Relaxed structures: CdI2

In CdI2, every Cd atom was replaced by Mg or Ca. Each began in the structure of CdI2, and the atoms and the lattice relaxed within its symmetry.

CdI2 (P63mc), relaxed in LDA (GPAW):
{"group": "P6_3mc", "cell": {"a": 4.165, "c": 13.3}, "sites": [["Cd", "2b", "1/3", "2/3", 0.5], ["I", "2a", 0, 0, 0.1271], ["I", "2b", "1/3", "2/3", 0.8729]]}

CdI2 (P63mc), relaxed in PBEsol+D3 (SIESTA):
{"group": "P6_3mc", "cell": {"a": 4.187, "c": 13.544}, "sites": [["Cd", "2b", "1/3", "2/3", 0.4999], ["I", "2a", 0, 0, 0.1279], ["I", "2b", "1/3", "2/3", 0.8721]]}

MgI2 (P63mc), relaxed in PBE+D3(BJ) (VASP):
{"group": "P6_3mc", "cell": {"a": 4.122, "c": 13.678}, "sites": [["I", "2a", 0, 0, 0.1226], ["I", "2b", "1/3", "2/3", 0.8775], ["Mg", "2b", "1/3", "2/3", 0.5]]}

MgI2 (P63mc), relaxed in LDA (GPAW):
{"group": "P6_3mc", "cell": {"a": 4.078, "c": 13.386}, "sites": [["I", "2a", 0, 0, 0.1238], ["I", "2b", "1/3", "2/3", 0.8762], ["Mg", "2b", "1/3", "2/3", 0.5]]}

MgI2 (P63mc), relaxed in PBEsol+D3 (SIESTA):
{"group": "P6_3mc", "cell": {"a": 4.12, "c": 13.593}, "sites": [["I", "2a", 0, 0, 0.1245], ["I", "2b", "1/3", "2/3", 0.8755], ["Mg", "2b", "1/3", "2/3", 0.5]]}

CaI2 (P63mc), relaxed in PBE+D3(BJ) (VASP):
{"group": "P6_3mc", "cell": {"a": 4.439, "c": 13.883}, "sites": [["Ca", "2b", "1/3", "2/3", 0.5], ["I", "2a", 0, 0, 0.1284], ["I", "2b", "1/3", "2/3", 0.8716]]}

CaI2 (P63mc), relaxed in LDA (GPAW):
{"group": "P6_3mc", "cell": {"a": 4.361, "c": 13.563}, "sites": [["Ca", "2b", "1/3", "2/3", 0.5], ["I", "2a", 0, 0, 0.1294], ["I", "2b", "1/3", "2/3", 0.8706]]}

CaI2 (P63mc), relaxed in PBEsol+D3 (SIESTA):
{"group": "P6_3mc", "cell": {"a": 4.386, "c": 13.679}, "sites": [["Ca", "2b", "1/3", "2/3", 0.5], ["I", "2a", 0, 0, 0.13], ["I", "2b", "1/3", "2/3", 0.87]]}

CaI2 (P63mc), held on the lattice of CdI2, relaxed in PBE+D3(BJ) (VASP):
{"group": "P6_3mc", "cell": {"a": 4.245, "c": 13.624}, "sites": [["Ca", "2b", "1/3", "2/3", 0.5], ["I", "2a", 0, 0, 0.1349], ["I", "2b", "1/3", "2/3", 0.8651]]}

CaI2 (P63mc), held on the lattice of CdI2, relaxed in LDA (GPAW):
{"group": "P6_3mc", "cell": {"a": 4.165, "c": 13.3}, "sites": [["Ca", "2b", "1/3", "2/3", 0.5], ["I", "2a", 0, 0, 0.1363], ["I", "2b", "1/3", "2/3", 0.8638]]}

CaI2 (P63mc), held on the lattice of CdI2, relaxed in PBEsol+D3 (SIESTA):
{"group": "P6_3mc", "cell": {"a": 4.187, "c": 13.544}, "sites": [["Ca", "2b", "1/3", "2/3", 0.5], ["I", "2a", 0, 0, 0.1355], ["I", "2b", "1/3", "2/3", 0.8645]]}
